Relaxed structures: Ba10InAl10Bi

Biaxial strain was applied to Ba10InAl10Bi in the (001) plane. Positive strain is tensile. Indices refer to the conventional cell of the ordered crystal (Pmm2). On the hexagonal axes of the simpler crystal in which In and Bi aren't told apart, (001) is of the type {10-10}. The atoms and the rest of the lattice relaxed, so that the only stress is the imposed one.

Ba10InAl10Bi (Pmm2), +0.8% biaxial strain in the (001) plane, relaxed in r2SCAN:
{"group": "Pmm2", "cell": {"a": 6.123, "b": 11.373, "c": 10.506}, "sites": [["Al", "1b", 0, 0.5, 0.4895], ["Al", "1d", 0.5, 0.5, 0.9876], ["Al", "2f", 0.2327, 0.5, 0.257], ["Al", "2f", 0.2666, 0.5, 0.7533], ["Al", "2g", 0, 0.3252, 0.6664], ["Al", "2h", 0.5, 0.3271, 0.1668], ["Ba", "1a", 0, 0, 0.67], ["Ba", "1c", 0.5, 0, 0.1642], ["Ba", "2g", 0, 0.2086, 0.33], ["Ba", "2g", 0, 0.3313, 0.9987], ["Ba", "2h", 0.5, 0.2067, 0.8367], ["Ba", "2h", 0.5, 0.328, 0.5005], ["Bi", "1c", 0.5, 0, 0.5011], ["In", "1a", 0, 0, 0.0018]]}

Ba10InAl10Bi (Pmm2), +0.8% biaxial strain in the (001) plane, relaxed in PBEsol:
{"group": "Pmm2", "cell": {"a": 6.025, "b": 11.167, "c": 10.339}, "sites": [["Al", "1b", 0, 0.5, 0.4903], ["Al", "1d", 0.5, 0.5, 0.9898], ["Al", "2f", 0.2348, 0.5, 0.2556], ["Al", "2f", 0.2651, 0.5, 0.7533], ["Al", "2g", 0, 0.3195, 0.6668], ["Al", "2h", 0.5, 0.3205, 0.1667], ["Ba", "1a", 0, 0, 0.6691], ["Ba", "1c", 0.5, 0, 0.1649], ["Ba", "2g", 0, 0.2078, 0.3313], ["Ba", "2g", 0, 0.3307, 0.9991], ["Ba", "2h", 0.5, 0.2073, 0.8353], ["Ba", "2h", 0.5, 0.3278, 0.5002], ["Bi", "1c", 0.5, 0, 0.501], ["In", "1a", 0, 0, 0.0015]]}

Ba10InAl10Bi (Pmm2), +1.6% biaxial strain in the (001) plane, relaxed in r2SCAN:
{"group": "Pmm2", "cell": {"a": 6.171, "b": 11.463, "c": 10.466}, "sites": [["Al", "1b", 0, 0.5, 0.4891], ["Al", "1d", 0.5, 0.5, 0.9873], ["Al", "2f", 0.2326, 0.5, 0.2562], ["Al", "2f", 0.267, 0.5, 0.7525], ["Al", "2g", 0, 0.3261, 0.666], ["Al", "2h", 0.5, 0.3279, 0.1665], ["Ba", "1a", 0, 0, 0.6713], ["Ba", "1c", 0.5, 0, 0.1658], ["Ba", "2g", 0, 0.2096, 0.3297], ["Ba", "2g", 0, 0.3319, 0.9982], ["Ba", "2h", 0.5, 0.2072, 0.8363], ["Ba", "2h", 0.5, 0.3285, 0.5001], ["Bi", "1c", 0.5, 0, 0.5042], ["In", "1a", 0, 0, 0.0049]]}

Ba10InAl10Bi (Pmm2), +1.6% biaxial strain in the (001) plane, relaxed in PBEsol:
{"group": "Pmm2", "cell": {"a": 6.073, "b": 11.256, "c": 10.302}, "sites": [["Al", "1b", 0, 0.5, 0.49], ["Al", "1d", 0.5, 0.5, 0.9894], ["Al", "2f", 0.2348, 0.5, 0.255], ["Al", "2f", 0.2654, 0.5, 0.7524], ["Al", "2g", 0, 0.3204, 0.6665], ["Al", "2h", 0.5, 0.3214, 0.1665], ["Ba", "1a", 0, 0, 0.6702], ["Ba", "1c", 0.5, 0, 0.1662], ["Ba", "2g", 0, 0.2089, 0.3309], ["Ba", "2g", 0, 0.3314, 0.9987], ["Ba", "2h", 0.5, 0.208, 0.8347], ["Ba", "2h", 0.5, 0.3282, 0.4999], ["Bi", "1c", 0.5, 0, 0.5037], ["In", "1a", 0, 0, 0.0045]]}

Ba10InAl10Bi (Pmm2), +2.4% biaxial strain in the (001) plane, relaxed in r2SCAN:
{"group": "Pmm2", "cell": {"a": 6.22, "b": 11.553, "c": 10.429}, "sites": [["Al", "1b", 0, 0.5, 0.4886], ["Al", "1d", 0.5, 0.5, 0.9868], ["Al", "2f", 0.2324, 0.5, 0.2554], ["Al", "2f", 0.2674, 0.5, 0.7517], ["Al", "2g", 0, 0.3271, 0.6656], ["Al", "2h", 0.5, 0.3288, 0.1662], ["Ba", "1a", 0, 0, 0.6725], ["Ba", "1c", 0.5, 0, 0.1674], ["Ba", "2g", 0, 0.2107, 0.3293], ["Ba", "2g", 0, 0.3325, 0.9976], ["Ba", "2h", 0.5, 0.2077, 0.8359], ["Ba", "2h", 0.5, 0.329, 0.4997], ["Bi", "1c", 0.5, 0, 0.5072], ["In", "1a", 0, 0, 0.008]]}

Ba10InAl10Bi (Pmm2), +2.4% biaxial strain in the (001) plane, relaxed in PBEsol:
{"group": "Pmm2", "cell": {"a": 6.121, "b": 11.344, "c": 10.266}, "sites": [["Al", "1b", 0, 0.5, 0.4895], ["Al", "1d", 0.5, 0.5, 0.989], ["Al", "2f", 0.2348, 0.5, 0.2543], ["Al", "2f", 0.2656, 0.5, 0.7516], ["Al", "2g", 0, 0.3213, 0.6662], ["Al", "2h", 0.5, 0.3222, 0.1662], ["Ba", "1a", 0, 0, 0.6714], ["Ba", "1c", 0.5, 0, 0.1677], ["Ba", "2g", 0, 0.2099, 0.3305], ["Ba", "2g", 0, 0.332, 0.9983], ["Ba", "2h", 0.5, 0.2086, 0.8341], ["Ba", "2h", 0.5, 0.3286, 0.4995], ["Bi", "1c", 0.5, 0, 0.5067], ["In", "1a", 0, 0, 0.0075]]}

Ba10InAl10Bi (Pmm2), +2.4% biaxial strain in the (001) plane, other dimensions held, relaxed in r2SCAN:
{"group": "Pmm2", "cell": {"a": 6.22, "b": 11.553, "c": 10.548}, "sites": [["Al", "1b", 0, 0.5, 0.4884], ["Al", "1d", 0.5, 0.5, 0.9866], ["Al", "2f", 0.2313, 0.5, 0.2564], ["Al", "2f", 0.268, 0.5, 0.7527], ["Al", "2g", 0, 0.3279, 0.666], ["Al", "2h", 0.5, 0.3298, 0.1666], ["Ba", "1a", 0, 0, 0.6711], ["Ba", "1c", 0.5, 0, 0.1665], ["Ba", "2g", 0, 0.2114, 0.3294], ["Ba", "2g", 0, 0.3327, 0.9978], ["Ba", "2h", 0.5, 0.2085, 0.8366], ["Ba", "2h", 0.5, 0.3293, 0.5], ["Bi", "1c", 0.5, 0, 0.5046], ["In", "1a", 0, 0, 0.0053]]}

Ba10InAl10Bi (Pmm2), +2.4% biaxial strain in the (001) plane, other dimensions held, relaxed in PBEsol:
{"group": "Pmm2", "cell": {"a": 6.121, "b": 11.344, "c": 10.378}, "sites": [["Al", "1b", 0, 0.5, 0.4894], ["Al", "1d", 0.5, 0.5, 0.9889], ["Al", "2f", 0.234, 0.5, 0.2551], ["Al", "2f", 0.2662, 0.5, 0.7525], ["Al", "2g", 0, 0.322, 0.6664], ["Al", "2h", 0.5, 0.323, 0.1665], ["Ba", "1a", 0, 0, 0.6703], ["Ba", "1c", 0.5, 0, 0.167], ["Ba", "2g", 0, 0.2105, 0.3307], ["Ba", "2g", 0, 0.3322, 0.9984], ["Ba", "2h", 0.5, 0.2093, 0.8348], ["Ba", "2h", 0.5, 0.329, 0.4998], ["Bi", "1c", 0.5, 0, 0.5043], ["In", "1a", 0, 0, 0.005]]}
